Relaxed structures: WMoTe4

In WMoTe4, one Te atom in 16 (next to 3 W) was replaced by As, Se or Bi. All runs used one cell of 24 atoms, in which the atoms and the lattice relaxed.

Se substituting for Te (next to 3 W) in WMoTe4 (P-6m2), 1 in 16, relaxed in rVV10:
{"group": "P3m1", "cell": {"a": 7.162, "c": 14.215}, "sites": [["Mo", "1a", 0, 0, 0.0002], ["Mo", "3d", 0.5001, 0.0003, 0.0008], ["Se", "1a", 0, 0, 0.3833], ["Te", "1a", 0, 0, 0.6313], ["Te", "1b", "1/3", "2/3", 0.1293], ["Te", "1b", "1/3", "2/3", 0.872], ["Te", "3d", 0.3322, 0.1661, 0.1295], ["Te", "3d", 0.3339, 0.1669, 0.8719], ["Te", "3d", 0.5003, 0.0007, 0.3693], ["Te", "3d", 0.5007, 0.0013, 0.6259], ["W", "1b", "1/3", "2/3", 0.4979], ["W", "3d", 0.3251, 0.1626, 0.4978]]}

Bi substituting for Te (next to 3 W) in WMoTe4 (P-6m2), 1 in 16, relaxed in rVV10:
{"group": "P3m1", "cell": {"a": 7.179, "c": 14.307}, "sites": [["Bi", "1a", 0, 0, 0.3542], ["Mo", "1a", 0, 0, 0.9998], ["Mo", "3d", 0.0009, 0.5004, 0.9993], ["Te", "1a", 0, 0, 0.6337], ["Te", "1b", "1/3", "2/3", 0.1278], ["Te", "1b", "1/3", "2/3", 0.8711], ["Te", "3d", 0.3332, 0.1666, 0.8718], ["Te", "3d", 0.3343, 0.1672, 0.1271], ["Te", "3d", 0.5001, 0.0002, 0.3746], ["Te", "3d", 0.5007, 0.0015, 0.6289], ["W", "1b", "1/3", "2/3", 0.5015], ["W", "3d", 0.3227, 0.1613, 0.5023]]}
